Relaxed structures: CdHg2ZnTe4

In CdHg2ZnTe4, every Cd atom was replaced by Be or Sn. Each began in the structure of CdHg2ZnTe4, and the atoms and the lattice relaxed within its symmetry.

CdHg2ZnTe4 (R3m), relaxed in PBE0 (our DFT code):
{"group": "R3m", "cell": {"a": 4.563, "c": 44.775}, "sites": [["Cd", "3a", 0, 0, 0.7476], ["Hg", "3a", 0, 0, 0.2519], ["Hg", "3a", 0, 0, 0.4998], ["Te", "3a", 0, 0, 0.1888], ["Te", "3a", 0, 0, 0.4366], ["Te", "3a", 0, 0, 0.6842], ["Te", "3a", 0, 0, 0.9408], ["Zn", "3a", 0, 0, 0.0002]]}

CdHg2ZnTe4 (R3m), relaxed in HSE06 (our DFT code):
{"group": "R3m", "cell": {"a": 4.568, "c": 44.805}, "sites": [["Cd", "3a", 0, 0, 0.2524], ["Hg", "3a", 0, 0, 0.5001], ["Hg", "3a", 0, 0, 0.7481], ["Te", "3a", 0, 0, 0.0592], ["Te", "3a", 0, 0, 0.3158], ["Te", "3a", 0, 0, 0.5634], ["Te", "3a", 0, 0, 0.8112], ["Zn", "3a", 0, 0, 0.9998]]}

BeHg2ZnTe4 (R3m), relaxed in r2SCAN (our DFT code):
{"group": "R3m", "cell": {"a": 4.395, "c": 43.663}, "sites": [["Be", "3a", 0, 0, 0.7471], ["Hg", "3a", 0, 0, 0.2512], ["Hg", "3a", 0, 0, 0.4937], ["Te", "3a", 0, 0, 0.1875], ["Te", "3a", 0, 0, 0.4295], ["Te", "3a", 0, 0, 0.6913], ["Te", "3a", 0, 0, 0.9448], ["Zn", "3a", 0, 0, 0.0049]]}

BeHg2ZnTe4 (R3m), relaxed in HSE06 (our DFT code):
{"group": "R3m", "cell": {"a": 4.397, "c": 43.585}, "sites": [["Be", "3a", 0, 0, 0.7473], ["Hg", "3a", 0, 0, 0.2512], ["Hg", "3a", 0, 0, 0.494], ["Te", "3a", 0, 0, 0.1872], ["Te", "3a", 0, 0, 0.4297], ["Te", "3a", 0, 0, 0.6916], ["Te", "3a", 0, 0, 0.9443], ["Zn", "3a", 0, 0, 0.0049]]}

SnHg2ZnTe4 (R3m), unstable to distortion according to a learned potential, relaxed in PBE0 (our DFT code):
{"group": "R3m", "cell": {"a": 4.546, "c": 48.376}, "sites": [["Hg", "3a", 0, 0, 0.2518], ["Hg", "3a", 0, 0, 0.5059], ["Sn", "3a", 0, 0, 0.7473], ["Te", "3a", 0, 0, 0.1918], ["Te", "3a", 0, 0, 0.4454], ["Te", "3a", 0, 0, 0.676], ["Te", "3a", 0, 0, 0.9378], ["Zn", "3a", 0, 0, 0.9939]]}

SnHg2ZnTe4 (R3m), unstable to distortion according to a learned potential, relaxed in HSE06 (our DFT code):
{"group": "R3m", "cell": {"a": 4.552, "c": 48.34}, "sites": [["Hg", "3a", 0, 0, 0.2518], ["Hg", "3a", 0, 0, 0.5059], ["Sn", "3a", 0, 0, 0.7473], ["Te", "3a", 0, 0, 0.1918], ["Te", "3a", 0, 0, 0.4453], ["Te", "3a", 0, 0, 0.6762], ["Te", "3a", 0, 0, 0.9378], ["Zn", "3a", 0, 0, 0.994]]}

SnHg2ZnTe4 (R3m), unstable to distortion according to a learned potential, relaxed in LDA (CP2K):
{"group": "R3m", "cell": {"a": 4.481, "c": 47.342}, "sites": [["Hg", "3a", 0, 0, 0.2517], ["Hg", "3a", 0, 0, 0.505], ["Sn", "3a", 0, 0, 0.7464], ["Te", "3a", 0, 0, 0.1921], ["Te", "3a", 0, 0, 0.4448], ["Te", "3a", 0, 0, 0.6767], ["Te", "3a", 0, 0, 0.9389], ["Zn", "3a", 0, 0, 0.9946]]}
